Relaxed structures: Ga3Al2N5

In Ga3Al2N5, a fraction x of the Ga atoms was replaced by In. Every composition used one cell of 10 atoms with 3 of these sites, and the atoms and the lattice relaxed.

InGa2Al2N5 (Cm), relaxed in PBEsol (VASP):
{"group": "Cm", "cell": {"a": 10.661, "b": 3.206, "c": 7.884, "beta": 119.62}, "sites": [["Al", "2a", 0.1039, 0.5, 0.4143], ["Al", "2a", 0.1943, 0, 0.7928], ["Ga", "2a", 0.3064, 0.5, 0.2038], ["Ga", "2a", 0.395, 0, 0.5887], ["In", "2a", 0.0016, 0, 0.0036], ["N", "2a", 0.011, 0, 0.2818], ["N", "2a", 0.0991, 0.5, 0.6542], ["N", "2a", 0.2168, 0, 0.0472], ["N", "2a", 0.2922, 0.5, 0.4414], ["N", "2a", 0.3796, 0, 0.8222]]}

In3Al2N5 (Cm), relaxed in PBEsol (VASP):
{"group": "Cm", "cell": {"a": 11.168, "b": 3.333, "c": 8.213, "beta": 119.78}, "sites": [["Al", "2a", 0.1055, 0.5, 0.4135], ["Al", "2a", 0.1967, 0, 0.7878], ["In", "2a", 0.3011, 0.5, 0.1923], ["In", "2a", 0.4023, 0, 0.6016], ["In", "2a", 0.5, 0.5, 0.0101], ["N", "2a", 0.0205, 0, 0.2878], ["N", "2a", 0.1139, 0.5, 0.6529], ["N", "2a", 0.1944, 0, 0.016], ["N", "2a", 0.283, 0.5, 0.4395], ["N", "2a", 0.3827, 0, 0.8485]]}
